Relaxed structures: Lu6Se5

Biaxial strain was applied to Lu6Se5 in the (001) plane. Positive strain is tensile. The atoms and the rest of the lattice relaxed, so that the only stress is the imposed one.

Lu6Se5 (C2/m), relaxed in r2SCAN:
{"group": "C2/m", "cell": {"a": 6.806, "b": 11.775, "c": 6.793, "beta": 110.1}, "sites": [["Lu", "4i", 0.2305, 0.5, 0.2528], ["Lu", "8j", 0.2296, 0.3428, 0.7314], ["Se", "2a", 0, 0, 0], ["Se", "4g", 0, 0.3208, 0], ["Se", "4h", 0, 0.1624, 0.5]]}

Lu6Se5 (C2/m), -1.6% biaxial strain in the (001) plane, relaxed in r2SCAN:
{"group": "C2/m", "cell": {"a": 6.697, "b": 11.587, "c": 6.888, "beta": 109.5}, "sites": [["Lu", "4i", 0.2326, 0.5, 0.2526], ["Lu", "8j", 0.2298, 0.3427, 0.7309], ["Se", "2a", 0, 0, 0], ["Se", "4g", 0, 0.3212, 0], ["Se", "4h", 0, 0.1626, 0.5]]}

Lu6Se5 (C2/m), -1.6% biaxial strain in the (001) plane, relaxed in PBEsol:
{"group": "C2/m", "cell": {"a": 6.626, "b": 11.453, "c": 6.824, "beta": 109.4}, "sites": [["Lu", "4i", 0.236, 0.5, 0.2472], ["Lu", "8j", 0.2338, 0.3403, 0.7341], ["Se", "2a", 0, 0, 0], ["Se", "4g", 0, 0.3217, 0], ["Se", "4h", 0, 0.1624, 0.5]]}

Lu6Se5 (C2/m), -0.8% biaxial strain in the (001) plane, relaxed in r2SCAN:
{"group": "C2/m", "cell": {"a": 6.751, "b": 11.681, "c": 6.839, "beta": 109.81}, "sites": [["Lu", "4i", 0.2315, 0.5, 0.2526], ["Lu", "8j", 0.2296, 0.3428, 0.7311], ["Se", "2a", 0, 0, 0], ["Se", "4g", 0, 0.3209, 0], ["Se", "4h", 0, 0.1625, 0.5]]}

Lu6Se5 (C2/m), -0.8% biaxial strain in the (001) plane, relaxed in PBEsol:
{"group": "C2/m", "cell": {"a": 6.68, "b": 11.546, "c": 6.764, "beta": 109.74}, "sites": [["Lu", "4i", 0.2347, 0.5, 0.2476], ["Lu", "8j", 0.2333, 0.3406, 0.7339], ["Se", "2a", 0, 0, 0], ["Se", "4g", 0, 0.3214, 0], ["Se", "4h", 0, 0.1622, 0.5]]}

Lu6Se5 (C2/m), +0.8% biaxial strain in the (001) plane, relaxed in r2SCAN:
{"group": "C2/m", "cell": {"a": 6.86, "b": 11.869, "c": 6.75, "beta": 110.38}, "sites": [["Lu", "4i", 0.2297, 0.5, 0.2526], ["Lu", "8j", 0.2295, 0.3428, 0.7319], ["Se", "2a", 0, 0, 0], ["Se", "4g", 0, 0.3205, 0], ["Se", "4h", 0, 0.1624, 0.5]]}

Lu6Se5 (C2/m), +0.8% biaxial strain in the (001) plane, relaxed in PBEsol:
{"group": "C2/m", "cell": {"a": 6.788, "b": 11.732, "c": 6.666, "beta": 110.36}, "sites": [["Lu", "4i", 0.2334, 0.5, 0.2477], ["Lu", "8j", 0.2333, 0.3407, 0.7344], ["Se", "2a", 0, 0, 0], ["Se", "4g", 0, 0.3212, 0], ["Se", "4h", 0, 0.1622, 0.5]]}

Lu6Se5 (C2/m), +1.6% biaxial strain in the (001) plane, relaxed in r2SCAN:
{"group": "C2/m", "cell": {"a": 6.915, "b": 11.964, "c": 6.71, "beta": 110.67}, "sites": [["Lu", "4i", 0.229, 0.5, 0.2525], ["Lu", "8j", 0.2295, 0.3428, 0.7324], ["Se", "2a", 0, 0, 0], ["Se", "4g", 0, 0.3204, 0], ["Se", "4h", 0, 0.1624, 0.5]]}

Lu6Se5 (C2/m), +1.6% biaxial strain in the (001) plane, relaxed in PBEsol:
{"group": "C2/m", "cell": {"a": 6.842, "b": 11.825, "c": 6.622, "beta": 110.65}, "sites": [["Lu", "4i", 0.2331, 0.5, 0.2477], ["Lu", "8j", 0.2335, 0.3406, 0.7349], ["Se", "2a", 0, 0, 0], ["Se", "4g", 0, 0.3213, 0], ["Se", "4h", 0, 0.1623, 0.5]]}

Lu6Se5 (C2/m), +1.6% biaxial strain in the (001) plane, other dimensions held, relaxed in r2SCAN:
{"group": "C2/m", "cell": {"a": 6.915, "b": 11.964, "c": 6.806, "beta": 110.39}, "sites": [["Lu", "4i", 0.2291, 0.5, 0.2543], ["Lu", "8j", 0.229, 0.3429, 0.7316], ["Se", "2a", 0, 0, 0], ["Se", "4g", 0, 0.3206, 0], ["Se", "4h", 0, 0.1625, 0.5]]}

Lu6Se5 (C2/m), +1.6% biaxial strain in the (001) plane, other dimensions held, relaxed in PBEsol:
{"group": "C2/m", "cell": {"a": 6.842, "b": 11.825, "c": 6.726, "beta": 110.35}, "sites": [["Lu", "4i", 0.2333, 0.5, 0.2488], ["Lu", "8j", 0.2333, 0.3404, 0.7346], ["Se", "2a", 0, 0, 0], ["Se", "4g", 0, 0.3215, 0], ["Se", "4h", 0, 0.1622, 0.5]]}
